Relaxed structures: In3Ga2P3As2

Films of In3Ga2P3As2 with (010) faces were cut to different thicknesses. Each has the bulk's composition, and bare surfaces. Indices refer to the conventional cell of the ordered crystal (Imm2). On the tetragonal axes of the simpler crystal in which P and As aren't told apart, (010) is of the type {100}. The in-plane lattice was held at the bulk's, and all atoms relaxed.

The (010) surface of In3Ga2P3As2 (Imm2), 4.0 Å film, relaxed in LDA:
20
Lattice="4.0464 0 0 0 28.7896 0 0 0 15.0234" pbc="T T F"
As 0 7.05 5.873
As 0 19.218 6.134
P 0 1.8 6.288
P 0 13.138 6.372
P 0 24.641 6.734
In 2.023 8.266 6.85
Ga 2.023 20.023 7.246
In 2.023 2.827 7.291
In 2.023 14.184 7.326
Ga 2.023 25.603 7.465
Ga 0 11.209 7.558
In 0 17.222 7.732
In 0 28.579 7.698
Ga 0 5.628 7.777
In 0 22.661 8.173
P 2.023 10.247 8.289
P 2.023 16.194 8.735
P 2.023 27.533 8.652
As 2.023 4.823 8.889
As 2.023 21.445 9.15

The (010) surface of In3Ga2P3As2 (Imm2), 6.1 Å film, relaxed in LDA:
30
Lattice="4.0464 0 0 0 28.7896 0 0 0 17.0467" pbc="T T F"
P 0 1.332 6.239
As 0 18.811 6.193
As 0 7.085 6.263
P 0 24.655 6.294
P 0 12.749 6.367
In 2.023 2.648 6.812
In 2.023 8.528 6.845
In 2.023 14.092 6.862
Ga 2.023 19.965 6.872
Ga 2.023 25.718 6.907
In 0 0.154 8.523
As 2.023 4.631 8.523
Ga 0 6.07 8.523
P 2.023 10.416 8.523
Ga 0 11.736 8.523
P 2.023 16.001 8.523
In 0 17.537 8.523
As 2.023 21.743 8.523
In 0 23.388 8.523
P 2.023 27.41 8.523
Ga 2.023 25.718 10.14
In 2.023 2.648 10.235
In 2.023 8.528 10.202
In 2.023 14.092 10.185
Ga 2.023 19.965 10.175
P 0 12.749 10.68
P 0 1.332 10.808
As 0 7.085 10.784
P 0 24.655 10.753
As 0 18.811 10.853

The (010) surface of In3Ga2P3As2 (Imm2), 8.1 Å film, relaxed in LDA:
40
Lattice="4.0464 0 0 0 28.7896 0 0 0 19.0701" pbc="T T F"
P 0 1.277 6.23
As 0 7.093 6.199
As 0 18.867 6.153
P 0 24.69 6.333
P 0 12.742 6.35
In 2.023 2.547 6.909
In 2.023 8.451 6.962
In 2.023 14.022 6.985
Ga 2.023 19.941 6.962
Ga 2.023 25.683 7.061
Ga 0 5.934 8.338
In 0 0.049 8.437
Ga 0 11.628 8.408
In 0 17.453 8.363
In 0 23.261 8.42
As 2.023 4.552 8.518
P 2.023 15.957 8.54
P 2.023 10.353 8.552
As 2.023 21.659 8.64
P 2.023 27.343 8.674
As 0 7.264 10.43
P 0 12.948 10.396
P 0 1.562 10.53
P 0 24.747 10.518
In 2.023 8.866 10.65
In 2.023 14.444 10.633
As 0 18.947 10.552
In 2.023 3.058 10.707
Ga 2.023 20.328 10.733
Ga 2.023 26.022 10.662
Ga 0 11.288 12.009
Ga 0 5.546 12.108
In 0 22.846 12.109
In 0 28.417 12.085
In 0 16.942 12.161
P 2.023 10.296 12.737
P 2.023 27.136 12.72
P 2.023 15.672 12.84
As 2.023 4.473 12.917
As 2.023 21.488 12.871
